Relaxed structures: TaNbN2

One point defect at a time was put into TaNbN2: N vacancy (site 3 of 6); Nb vacancy (site 2 of 3). The perfect cell has 24 atoms. Its lattice was held, and the atoms relaxed.

TaNbN2 (Pm), relaxed in PBE (VASP):
{"group": "Pm", "cell": {"a": 5.912, "b": 2.891, "c": 7.822, "beta": 100.89}, "sites": [["N", "1b", 0.0562, 0.5, 0.2243], ["N", "1b", 0.2247, 0.5, 0.8878], ["N", "1b", 0.3889, 0.5, 0.5557], ["N", "1b", 0.5561, 0.5, 0.2247], ["N", "1b", 0.7192, 0.5, 0.8879], ["N", "1b", 0.8883, 0.5, 0.5529], ["Nb", "1a", 0.2782, 0, 0.1116], ["Nb", "1a", 0.7776, 0, 0.1115], ["Nb", "1a", 0.9444, 0, 0.7776], ["Ta", "1a", 0.1105, 0, 0.4436], ["Ta", "1a", 0.4446, 0, 0.7786], ["Ta", "1a", 0.6114, 0, 0.4439]]}

A neutral N vacancy (site 3 of 6) in TaNbN2 (Pm), 24-atom cell, relaxed in PBE (VASP):
23
Lattice="0 -5.782 0 5.9123 0 0.0002 -1.4778 2.891 7.6808" pbc="T T T"
Nb 4.43 -4.352 0.863
Nb 1.481 -4.328 0.852
Nb 1.481 -1.454 0.852
Nb 4.43 -1.43 0.863
N -0.008 -2.891 1.711
N 2.963 -2.891 1.72
N 0.003 0 1.732
N 2.952 0 1.736
Ta -0.001 -4.338 3.404
Ta 2.958 -4.339 3.416
Ta -0.001 -1.444 3.404
Ta 2.958 -1.443 3.416
N 4.441 -2.891 4.236
N 1.472 -2.891 4.26
N 1.479 0 4.284
N 4.431 0 4.26
Ta 1.474 -1.459 5.98
Nb 4.439 -1.457 5.971
Ta 1.474 1.459 5.98
Nb 4.439 1.457 5.971
N 0.015 -2.891 6.806
N 2.941 -2.891 6.819
N 0.021 0 6.815

A neutral Nb vacancy (site 2 of 3) in TaNbN2 (Pm), 24-atom cell, relaxed in PBE (VASP):
23
Lattice="0 -5.782 0 5.9123 0 0.0002 -1.4778 2.891 7.6808" pbc="T T T"
Nb 1.479 -1.446 0.844
Nb 4.432 -4.337 0.926
Nb 4.434 -1.446 0.899
N -0.069 -2.837 1.762
N 3.027 -2.834 1.766
N -0.069 -0.054 1.762
N 3.027 -0.057 1.766
Ta -0.009 -4.337 3.346
Ta 2.971 -4.337 3.356
Ta -0.009 -1.446 3.414
Ta 2.97 -1.446 3.419
N 1.484 -2.9 4.249
N 1.484 0.009 4.249
N 4.43 -2.894 4.263
N 4.43 0.003 4.263
Ta 1.468 1.446 5.939
Nb 4.454 1.446 5.947
Ta 1.442 -1.446 6.017
Nb 4.455 -1.446 6.018
N 0.019 -2.951 6.723
N 0.019 0.06 6.723
N 2.933 -2.868 6.833
N 2.933 -0.023 6.833
